Relaxed structures: PbMgSeTe

One point defect at a time was put into PbMgSeTe: Te-on-Mg antisite; Te-on-Pb antisite; Mg interstitial. The perfect cell has 28 atoms. Its lattice was held, and the atoms relaxed.

PbMgSeTe (R3m), relaxed in r2SCAN+rVV10:
{"group": "R3m", "cell": {"a": 4.225, "c": 21.206}, "sites": [["Mg", "3a", 0, 0, 0.2581], ["Pb", "3a", 0, 0, 0.7465], ["Se", "3a", 0, 0, 0.9872], ["Te", "3a", 0, 0, 0.5082]]}

A neutral Te-on-Mg antisite in PbMgSeTe (R3m), 28-atom cell, relaxed in r2SCAN:
28
Lattice="6.37 -1.2259 -7.1066 4.2467 4.9036 7.1066 2.1233 -6.1295 7.1066" pbc="T T T"
Se 6.363 -1.144 -6.79
Pb 6.376 -1.236 -1.694
Se 4.135 -0.074 0.117
Se 6.305 -3.67 0.27
Se 8.538 -0.094 0.295
Mg 6.609 1.177 1.513
Mg 6.408 -6.119 1.594
Mg 4.172 -2.421 1.586
Mg 2.104 1.185 1.555
Mg 8.411 -2.452 1.651
Mg 10.532 1.312 1.704
Te 4.45 2.278 2.949
Te 4.226 -4.901 3.26
Te 8.501 -4.881 3.419
Te 6.282 -1.258 3.376
Te 2.145 -1.154 3.436
Te 8.47 2.468 3.45
Te 10.331 -1.077 3.633
Pb 10.847 -3.699 5.259
Pb 2.018 -3.669 5.392
Pb 6.574 -3.61 5.524
Pb 4.246 -0.078 5.538
Pb 8.35 -0.006 5.544
Pb 6.339 3.677 5.47
Se 8.964 -2.756 7.044
Se 4.052 -2.431 7.333
Se 6.165 1.507 7.453
Te 6.388 -1.306 8.81

A neutral Te-on-Mg antisite in PbMgSeTe (R3m), 28-atom cell, relaxed in PBEsol:
28
Lattice="6.3222 -1.2167 -6.9996 4.2148 4.8668 6.9996 2.1074 -6.0835 6.9996" pbc="T T T"
Se 6.336 -1.148 -6.717
Pb 6.311 -1.251 -1.654
Se 4.152 -0.038 0.147
Se 6.251 -3.65 0.288
Se 8.477 -0.095 0.265
Mg 6.481 1.127 1.454
Mg 6.355 -6.114 1.598
Mg 4.162 -2.386 1.58
Mg 8.368 -2.447 1.627
Mg 2.1 1.201 1.565
Mg 10.434 1.286 1.689
Te 4.421 2.325 2.959
Te 4.201 -4.849 3.265
Te 6.272 -1.241 3.333
Te 8.44 -4.865 3.36
Te 2.122 -1.164 3.366
Te 8.391 2.418 3.399
Te 10.278 -1.09 3.573
Pb 10.76 -3.713 5.203
Pb 2.006 -3.66 5.325
Pb 6.286 3.674 5.337
Pb 6.479 -3.584 5.431
Pb 4.207 -0.011 5.362
Pb 8.29 -0.047 5.518
Se 8.873 -2.725 6.964
Se 4.074 -2.387 7.198
Se 6.123 1.459 7.348
Te 6.313 -1.195 8.573

A neutral Te-on-Mg antisite in PbMgSeTe (R3m), 28-atom cell, relaxed in r2SCAN+rVV10:
28
Lattice="6.3371 -1.2196 -7.0687 4.2247 4.8783 7.0687 2.1124 -6.0978 7.0687" pbc="T T T"
Se 6.339 -1.141 -6.76
Pb 6.336 -1.241 -1.68
Se 4.132 -0.06 0.125
Se 6.268 -3.656 0.276
Se 8.496 -0.095 0.289
Mg 6.539 1.15 1.49
Mg 6.373 -6.107 1.597
Mg 4.16 -2.401 1.587
Mg 8.374 -2.444 1.645
Mg 2.097 1.189 1.559
Mg 10.47 1.297 1.704
Te 4.425 2.297 2.945
Te 4.21 -4.869 3.265
Te 8.462 -4.861 3.397
Te 2.134 -1.153 3.412
Te 6.261 -1.246 3.356
Te 8.42 2.444 3.432
Te 10.283 -1.08 3.618
Pb 10.797 -3.702 5.243
Pb 2.011 -3.66 5.364
Pb 6.301 3.666 5.415
Pb 6.52 -3.593 5.487
Pb 4.222 -0.045 5.472
Pb 8.305 -0.028 5.545
Se 8.915 -2.745 7.015
Se 4.05 -2.404 7.282
Se 6.136 1.493 7.422
Te 6.342 -1.255 8.715

A neutral Te-on-Pb antisite in PbMgSeTe (R3m), 28-atom cell, relaxed in r2SCAN:
28
Lattice="6.37 -1.2259 -7.1066 4.2467 4.9036 7.1066 2.1233 -6.1295 7.1066" pbc="T T T"
Se 6.323 -1.289 -6.699
Pb 6.394 -1.12 -1.569
Se 4.548 0.118 0.348
Se 8.531 0.097 0.335
Se 6.306 -3.674 0.442
Mg 2.024 1.229 1.427
Mg 4.242 -2.234 1.47
Mg 6.364 -6.126 1.611
Mg 8.477 -2.406 1.613
Mg 6.432 1.304 1.67
Te 3.911 2.323 3.109
Te 10.559 -1.18 3.327
Te 2.172 -1.335 3.393
Te 8.417 -4.905 3.473
Te 6.368 -1.253 3.469
Te 4.108 -5.134 3.631
Te 8.298 2.548 3.599
Pb 10.696 -3.701 5.298
Pb 4.244 0.087 5.303
Te 6.386 3.662 5.305
Pb 6.362 -3.686 5.45
Pb 2.028 -3.622 5.45
Pb 8.502 -0.087 5.489
Se 4.099 -2.376 7.289
Se 8.492 -2.396 7.434
Se 6.519 1.155 7.448
Mg 4.449 2.35 8.551
Mg 6.301 -1.294 8.688

A neutral Te-on-Pb antisite in PbMgSeTe (R3m), 28-atom cell, relaxed in PBEsol:
28
Lattice="6.3222 -1.2167 -6.9996 4.2148 4.8668 6.9996 2.1074 -6.0835 6.9996" pbc="T T T"
Se 6.287 -1.286 -6.67
Pb 6.35 -1.131 -1.557
Se 4.486 0.124 0.317
Se 8.468 0.09 0.321
Se 6.256 -3.649 0.39
Mg 2.04 1.189 1.384
Mg 4.215 -2.227 1.483
Mg 10.699 1.143 1.489
Mg 6.29 -6.075 1.614
Mg 8.414 -2.406 1.599
Mg 6.366 1.283 1.679
Te 3.894 2.313 3.074
Te 2.144 -1.286 3.345
Te 10.497 -1.178 3.286
Te 8.374 -4.878 3.365
Te 6.316 -1.238 3.39
Te 4.087 -5.097 3.563
Te 8.253 2.537 3.554
Pb 10.587 -3.683 5.255
Pb 4.223 0.104 5.282
Te 6.286 3.607 5.295
Pb 6.321 -3.666 5.357
Pb 2.023 -3.595 5.373
Pb 8.448 -0.074 5.397
Se 4.103 -2.347 7.156
Se 8.435 -2.393 7.295
Se 6.454 1.192 7.307
Mg 6.269 -1.287 8.562

A neutral Te-on-Pb antisite in PbMgSeTe (R3m), 28-atom cell, relaxed in r2SCAN+rVV10:
28
Lattice="6.3371 -1.2196 -7.0687 4.2247 4.8783 7.0687 2.1124 -6.0978 7.0687" pbc="T T T"
Se 6.291 -1.282 -6.688
Pb 6.365 -1.122 -1.562
Se 4.516 0.12 0.342
Se 8.487 0.094 0.332
Se 6.271 -3.656 0.422
Mg 2.018 1.213 1.423
Mg 4.22 -2.224 1.477
Mg 6.325 -6.093 1.613
Mg 8.431 -2.402 1.612
Mg 6.392 1.291 1.679
Te 3.898 2.317 3.094
Te 10.507 -1.176 3.31
Te 8.378 -4.884 3.435
Te 2.153 -1.314 3.376
Te 6.331 -1.247 3.44
Te 4.09 -5.104 3.595
Te 8.27 2.532 3.573
Pb 10.634 -3.682 5.286
Pb 4.228 0.1 5.296
Te 6.348 3.641 5.287
Pb 6.329 -3.672 5.425
Pb 2.016 -3.608 5.424
Pb 8.461 -0.084 5.457
Se 4.087 -2.361 7.241
Se 8.451 -2.393 7.382
Se 6.48 1.16 7.4
Mg 4.416 2.348 8.529
Mg 6.27 -1.288 8.643

A neutral Mg interstitial in PbMgSeTe (R3m), 28-atom cell, relaxed in r2SCAN:
{"group": "R3", "cell": {"a": 11.236, "c": 21.32}, "sites": [["Mg", "3a", 0, 0, 0.7357], ["Mg", "3a", 0, 0, 0.8908], ["Mg", "9b", 0.0453, 0.8078, 0.4114], ["Mg", "9b", 0.1473, 0.425, 0.7378], ["Pb", "3a", 0, 0, 0.255], ["Pb", "9b", 0.0441, 0.602, 0.5901], ["Pb", "9b", 0.1372, 0.4267, 0.2516], ["Se", "3a", 0, 0, 0.0117], ["Se", "9b", 0.0453, 0.809, 0.6794], ["Se", "9b", 0.1392, 0.4329, 0.0155], ["Te", "3a", 0, 0, 0.4933], ["Te", "9b", 0.0608, 0.822, 0.1522], ["Te", "9b", 0.1429, 0.43, 0.4908]]}

A neutral Mg interstitial in PbMgSeTe (R3m), 28-atom cell, relaxed in PBEsol:
{"group": "R3", "cell": {"a": 11.151, "c": 20.999}, "sites": [["Mg", "3a", 0, 0, 0.1119], ["Mg", "3a", 0, 0, 0.2641], ["Mg", "9b", 0.0563, 0.2416, 0.9288], ["Mg", "9b", 0.1412, 0.7106, 0.255], ["Pb", "3a", 0, 0, 0.7444], ["Pb", "9b", 0.0441, 0.2391, 0.4134], ["Pb", "9b", 0.1109, 0.7292, 0.7434], ["Se", "3a", 0, 0, 0.989], ["Se", "9b", 0.0416, 0.2347, 0.652], ["Se", "9b", 0.1411, 0.7101, 0.9878], ["Te", "3a", 0, 0, 0.5068], ["Te", "9b", 0.0466, 0.239, 0.1767], ["Te", "9b", 0.1559, 0.7264, 0.5133]]}

A neutral Mg interstitial in PbMgSeTe (R3m), 28-atom cell, relaxed in r2SCAN+rVV10:
{"group": "R3", "cell": {"a": 11.178, "c": 21.206}, "sites": [["Mg", "3a", 0, 0, 0.7361], ["Mg", "3a", 0, 0, 0.8906], ["Mg", "9b", 0.0449, 0.8078, 0.4115], ["Mg", "9b", 0.1474, 0.4248, 0.7378], ["Pb", "3a", 0, 0, 0.2551], ["Pb", "9b", 0.0443, 0.6018, 0.5899], ["Pb", "9b", 0.1375, 0.4267, 0.2521], ["Se", "3a", 0, 0, 0.0118], ["Se", "9b", 0.0449, 0.809, 0.6792], ["Se", "9b", 0.1389, 0.4329, 0.0155], ["Te", "3a", 0, 0, 0.4933], ["Te", "9b", 0.0606, 0.822, 0.152], ["Te", "9b", 0.1426, 0.4296, 0.4907]]}
